Relaxed structures: SrWO4

One point defect at a time was put into SrWO4: O vacancy; Sr vacancy; W vacancy. The perfect cell has 24 atoms. Its lattice was held, and the atoms relaxed.

SrWO4 (I41/a), relaxed in PBE:
{"group": "I4_1/a", "origin": 2, "cell": {"a": 5.487, "c": 12.133}, "sites": [["O", "16f", 0.1369, 0.4867, 0.2067], ["Sr", "4b", 0, 0.25, 0.625], ["W", "4a", 0, 0.25, 0.125]]}

A neutral O vacancy in SrWO4 (I41/a), 24-atom cell, relaxed in PBE:
23
Lattice="-2.7437 -2.7437 6.0665 2.7437 2.7437 6.0665 -5.4874 5.4874 0" pbc="T T T"
Sr -5.477 5.481 0.007
O -1.462 1.998 1.005
O -4.07 3.478 0.969
Sr -0.005 2.737 3.052
Sr -5.479 2.778 3.054
O -2.042 1.336 3.95
O -3.433 4.169 3.995
O -4.744 1.274 5.06
O 0.849 1.254 5.119
O -0.741 4.164 5.07
O -6.093 4.058 5.224
Sr -2.754 2.706 6.018
W -0.067 0.048 6.07
W -0.01 5.475 6.061
O -1.295 0.762 7.16
O -4.206 2.07 8.039
O 1.296 1.992 8.113
O -6.849 3.485 8.146
O -1.36 3.499 8.069
W -5.494 2.771 9.082
W -0.036 2.761 9.051
O -4.72 4.076 10.049
O -0.725 1.483 10.11

A neutral Sr vacancy in SrWO4 (I41/a), 24-atom cell, spin-polarized, relaxed in PBE:
23
Lattice="-2.7437 -2.7437 6.0665 2.7437 2.7437 6.0665 -5.4874 5.4874 0" pbc="T T T"
O -1.611 1.937 0.953
O -4.109 3.608 1.034
W -2.744 0 3.035
Sr -5.487 2.744 3.044
O -3.517 4.163 3.998
O -2.006 1.217 4.099
O 0.918 1.097 5.061
O -4.73 1.374 5.099
O -6.245 4.113 5.099
O -0.918 4.391 5.061
W -5.56 0.101 6.077
Sr -2.636 2.667 6.07
Sr 2.636 2.821 6.07
W -5.415 5.386 6.077
O -1.133 0.807 7.019
O -4.122 4.623 7.101
O -4.261 2.022 8.015
O -6.714 3.465 8.015
O 1.308 1.948 8.125
O -1.308 3.54 8.125
W -5.487 2.744 9.092
O -4.714 4.068 10.065
O -0.738 1.527 10.166

A neutral W vacancy in SrWO4 (I41/a), 24-atom cell, spin-polarized, relaxed in PBE:
23
Lattice="-2.7437 -2.7437 6.0665 2.7437 2.7437 6.0665 -5.4874 5.4874 0" pbc="T T T"
O -1.355 2.043 0.889
O -4.055 3.342 1.044
Sr -5.487 2.744 3.088
O -2.183 0.989 3.859
O -3.432 4.162 4.012
O 0.692 1.34 5.031
O -0.692 4.148 5.031
O -4.866 1.397 5.144
O -6.109 4.09 5.144
Sr -2.731 -2.632 5.975
W -0.004 0.018 6.048
Sr -2.756 2.632 5.975
O -1.389 0.701 6.955
O -4.176 4.889 7.111
O -4.154 2.058 8.086
O -6.821 3.43 8.086
O 0.93 2.22 8.472
O -0.93 3.267 8.472
Sr -2.744 0 9.012
W -5.487 2.744 9.08
O -0.561 1.755 9.925
O -4.799 4.069 10.078
W -2.74 2.726 12.115
